Tetragonal Ba2Ga7Sn from first principles

The starting structure is a calculated one from the Alexandria database (agm003510604).

How was it computed?
The geometry is from r2SCAN (VASP, 520 eV cutoff) under symmetry constraints. Values from the machine-learned potential PET-OMat-S and optPBE-vdW (VASP) follow a separate relaxation.

Computing times, on virtual CPUs of a shared Intel Xeon server
Method | k-points | One run
r2SCAN (VASP) | 7×7×3 | not given
r2SCAN (GPAW) | 7×7×3 | 6.7 min on 6 CPUs
optPBE-vdW (VASP) | 7×7×3 | not given
PET-OMat-S | n/a | under 1 s on 1 CPU
One run is the wall time to compute the 10-atom cell from scratch, at fixed geometry with those k-points, plus any analysis of its bands, orbitals and charges, which differs between methods.

optPBE-vdW is a nonlocal van der Waals functional whose exchange was fitted to molecular dimers. The density of states is a broadened average over interpolated bands, and can be 20% or more from the value at the Fermi level itself.

Where are the atoms?
Tetragonal, P-4m2 (No. 115), with a = 4.679 Å, c = 10.771 Å
Ga 1a (0, 0, 0), 1b (1/2, 1/2, 0), 1c (1/2, 1/2, 1/2), 2g (1/2, 0, 0.3626), 2g (1/2, 0, 0.1227)
Sn 1d (0, 0, 1/2)
Ba 2g (0, 1/2, 0.2420)

What does the calculation predict?
Property | r2SCAN | PET-OMat-S | optPBE-vdW
Formation energy (eV/atom) | −0.480 | −0.416 | −0.453
Volume per atom (Å³) | 23.58 | 24.51 | 24.70
Bulk modulus (GPa) | n/a | 42 | n/a
Density of states at E_F (states/eV per atom) | 0.25 | n/a | 0.33

It has no band gap in r2SCAN.

What is known of its stability?
At 0 K, PET-OMat-S finds no imaginary vibration in a supercell of 40 atoms.